Relaxed structures: Co4CuAl5

Biaxial strain was applied to Co4CuAl5 in the (0001) plane. Positive strain is tensile. Indices refer to the conventional cell of the ordered crystal (R-3m). On the cubic axes of the simpler crystal in which Co and Cu aren't told apart, (0001) is of the type {111}. The atoms and the rest of the lattice relaxed, so that the only stress is the imposed one.

Co4CuAl5 (R-3m), relaxed in r2SCAN (VASP):
{"group": "R-3m", "cell": {"a": 4.024, "c": 24.742}, "sites": [["Al", "3a", 0, 0, 0], ["Al", "6c", 0, 0, 0.2015], ["Al", "6c", 0, 0, 0.3984], ["Co", "6c", 0, 0, 0.0983], ["Co", "6c", 0, 0, 0.3003], ["Cu", "3b", 0, 0, 0.5]]}

Co4CuAl5 (R-3m), relaxed in PBEsol (VASP):
{"group": "R-3m", "cell": {"a": 4.025, "c": 24.757}, "sites": [["Al", "3a", 0, 0, 0], ["Al", "6c", 0, 0, 0.2015], ["Al", "6c", 0, 0, 0.3982], ["Co", "6c", 0, 0, 0.0986], ["Co", "6c", 0, 0, 0.3002], ["Cu", "3b", 0, 0, 0.5]]}

Co4CuAl5 (R-3m), +1% biaxial strain in the (0001) plane, relaxed in r2SCAN (VASP):
{"group": "R-3m", "cell": {"a": 4.064, "c": 24.63}, "sites": [["Al", "3a", 0, 0, 0], ["Al", "6c", 0, 0, 0.2014], ["Al", "6c", 0, 0, 0.3983], ["Co", "6c", 0, 0, 0.0984], ["Co", "6c", 0, 0, 0.3002], ["Cu", "3b", 0, 0, 0.5]]}

Co4CuAl5 (R-3m), +1% biaxial strain in the (0001) plane, relaxed in PBEsol (VASP):
{"group": "R-3m", "cell": {"a": 4.065, "c": 24.639}, "sites": [["Al", "3a", 0, 0, 0], ["Al", "6c", 0, 0, 0.2014], ["Al", "6c", 0, 0, 0.3982], ["Co", "6c", 0, 0, 0.0987], ["Co", "6c", 0, 0, 0.3001], ["Cu", "3b", 0, 0, 0.5]]}

Co4CuAl5 (R-3m), +2% biaxial strain in the (0001) plane, relaxed in r2SCAN (VASP):
{"group": "R-3m", "cell": {"a": 4.105, "c": 24.529}, "sites": [["Al", "3a", 0, 0, 0], ["Al", "6c", 0, 0, 0.2013], ["Al", "6c", 0, 0, 0.3983], ["Co", "6c", 0, 0, 0.0985], ["Co", "6c", 0, 0, 0.3002], ["Cu", "3b", 0, 0, 0.5]]}

Co4CuAl5 (R-3m), +2% biaxial strain in the (0001) plane, relaxed in PBEsol (VASP):
{"group": "R-3m", "cell": {"a": 4.106, "c": 24.534}, "sites": [["Al", "3a", 0, 0, 0], ["Al", "6c", 0, 0, 0.2014], ["Al", "6c", 0, 0, 0.3982], ["Co", "6c", 0, 0, 0.0988], ["Co", "6c", 0, 0, 0.3001], ["Cu", "3b", 0, 0, 0.5]]}

Co4CuAl5 (R-3m), +3% biaxial strain in the (0001) plane, relaxed in r2SCAN (VASP):
{"group": "R-3m", "cell": {"a": 4.145, "c": 24.438}, "sites": [["Al", "3a", 0, 0, 0], ["Al", "6c", 0, 0, 0.2013], ["Al", "6c", 0, 0, 0.3983], ["Co", "6c", 0, 0, 0.0986], ["Co", "6c", 0, 0, 0.3001], ["Cu", "3b", 0, 0, 0.5]]}

Co4CuAl5 (R-3m), +3% biaxial strain in the (0001) plane, relaxed in PBEsol (VASP):
{"group": "R-3m", "cell": {"a": 4.146, "c": 24.439}, "sites": [["Al", "3a", 0, 0, 0], ["Al", "6c", 0, 0, 0.2013], ["Al", "6c", 0, 0, 0.3982], ["Co", "6c", 0, 0, 0.0989], ["Co", "6c", 0, 0, 0.3], ["Cu", "3b", 0, 0, 0.5]]}

Co4CuAl5 (R-3m), +3% biaxial strain in the (0001) plane, other dimensions held, relaxed in r2SCAN (VASP):
{"group": "R-3m", "cell": {"a": 4.145, "c": 24.742}, "sites": [["Al", "3a", 0, 0, 0], ["Al", "6c", 0, 0, 0.2014], ["Al", "6c", 0, 0, 0.3982], ["Co", "6c", 0, 0, 0.0985], ["Co", "6c", 0, 0, 0.3002], ["Cu", "3b", 0, 0, 0.5]]}

Co4CuAl5 (R-3m), +3% biaxial strain in the (0001) plane, other dimensions held, relaxed in PBEsol (VASP):
{"group": "R-3m", "cell": {"a": 4.146, "c": 24.757}, "sites": [["Al", "3a", 0, 0, 0], ["Al", "6c", 0, 0, 0.2015], ["Al", "6c", 0, 0, 0.3981], ["Co", "6c", 0, 0, 0.0987], ["Co", "6c", 0, 0, 0.3001], ["Cu", "3b", 0, 0, 0.5]]}
